Relaxed structures: HfZr3N4

In HfZr3N4, every Zr atom was replaced by Ti, Nb or Mo. Each began in the structure of HfZr3N4, and the atoms and the lattice relaxed within its symmetry.

HfZr3N4 (P-6m2), relaxed in LDA (VASP):
{"group": "P-6m2", "cell": {"a": 3.134, "c": 10.799}, "sites": [["Hf", "1f", "2/3", "1/3", 0.5], ["N", "2g", 0, 0, 0.1258], ["N", "2g", 0, 0, 0.3777], ["Zr", "1e", "2/3", "1/3", 0], ["Zr", "2h", "1/3", "2/3", 0.251]]}

HfTi3N4 (P-6m2), relaxed in PBEsol (our DFT code):
{"group": "P-6m2", "cell": {"a": 2.972, "c": 10.3}, "sites": [["Hf", "1f", "2/3", "1/3", 0.5], ["N", "2g", 0, 0, 0.1221], ["N", "2g", 0, 0, 0.3663], ["Ti", "1e", "2/3", "1/3", 0], ["Ti", "2h", "1/3", "2/3", 0.2435]]}

HfTi3N4 (P-6m2), relaxed in LDA (VASP):
{"group": "P-6m2", "cell": {"a": 2.952, "c": 10.229}, "sites": [["Hf", "1f", "2/3", "1/3", 0.5], ["N", "2g", 0, 0, 0.1222], ["N", "2g", 0, 0, 0.3668], ["Ti", "1e", "2/3", "1/3", 0], ["Ti", "2h", "1/3", "2/3", 0.2436]]}

HfTi3N4 (P-6m2), relaxed in r2SCAN (our DFT code):
{"group": "P-6m2", "cell": {"a": 2.989, "c": 10.381}, "sites": [["Hf", "1f", "2/3", "1/3", 0.5], ["N", "2g", 0, 0, 0.1222], ["N", "2g", 0, 0, 0.367], ["Ti", "1e", "2/3", "1/3", 0], ["Ti", "2h", "1/3", "2/3", 0.2438]]}

HfNb3N4 (P-6m2), relaxed in LDA (VASP):
{"group": "P-6m2", "cell": {"a": 2.988, "c": 10.994}, "sites": [["Hf", "1f", "2/3", "1/3", 0.5], ["N", "2g", 0, 0, 0.125], ["N", "2g", 0, 0, 0.3731], ["Nb", "1e", "2/3", "1/3", 0], ["Nb", "2h", "1/3", "2/3", 0.2509]]}

HfNb3N4 (P-6m2), relaxed in r2SCAN (our DFT code):
{"group": "P-6m2", "cell": {"a": 3.004, "c": 11.123}, "sites": [["Hf", "1f", "2/3", "1/3", 0.5], ["N", "2g", 0, 0, 0.1247], ["N", "2g", 0, 0, 0.3714], ["Nb", "1e", "2/3", "1/3", 0], ["Nb", "2h", "1/3", "2/3", 0.2501]]}

HfMo3N4 (P-6m2), relaxed in LDA (VASP):
{"group": "P-6m2", "cell": {"a": 2.917, "c": 10.882}, "sites": [["Hf", "1f", "2/3", "1/3", 0.5], ["Mo", "1e", "2/3", "1/3", 0], ["Mo", "2h", "1/3", "2/3", 0.2492], ["N", "2g", 0, 0, 0.1219], ["N", "2g", 0, 0, 0.3627]]}

HfMo3N4 (P-6m2), relaxed in r2SCAN (our DFT code):
{"group": "P-6m2", "cell": {"a": 2.939, "c": 11.132}, "sites": [["Hf", "1f", "2/3", "1/3", 0.5], ["Mo", "1e", "2/3", "1/3", 0], ["Mo", "2h", "1/3", "2/3", 0.248], ["N", "2g", 0, 0, 0.1214], ["N", "2g", 0, 0, 0.3608]]}

HfNb3N4 (P-6m2), held on the lattice of HfZr3N4, relaxed in PBEsol (our DFT code):
{"group": "P-6m2", "cell": {"a": 3.154, "c": 10.86}, "sites": [["Hf", "1f", "2/3", "1/3", 0.5], ["N", "2g", 0, 0, 0.1243], ["N", "2g", 0, 0, 0.3715], ["Nb", "1e", "2/3", "1/3", 0], ["Nb", "2h", "1/3", "2/3", 0.2501]]}

HfNb3N4 (P-6m2), held on the lattice of HfZr3N4, relaxed in LDA (VASP):
{"group": "P-6m2", "cell": {"a": 3.135, "c": 10.798}, "sites": [["Hf", "1f", "2/3", "1/3", 0.5], ["N", "2g", 0, 0, 0.1249], ["N", "2g", 0, 0, 0.3736], ["Nb", "1e", "2/3", "1/3", 0], ["Nb", "2h", "1/3", "2/3", 0.2511]]}

HfNb3N4 (P-6m2), held on the lattice of HfZr3N4, relaxed in r2SCAN (our DFT code):
{"group": "P-6m2", "cell": {"a": 3.175, "c": 10.948}, "sites": [["Hf", "1f", "2/3", "1/3", 0.5], ["N", "2g", 0, 0, 0.1249], ["N", "2g", 0, 0, 0.3723], ["Nb", "1e", "2/3", "1/3", 0], ["Nb", "2h", "1/3", "2/3", 0.2507]]}
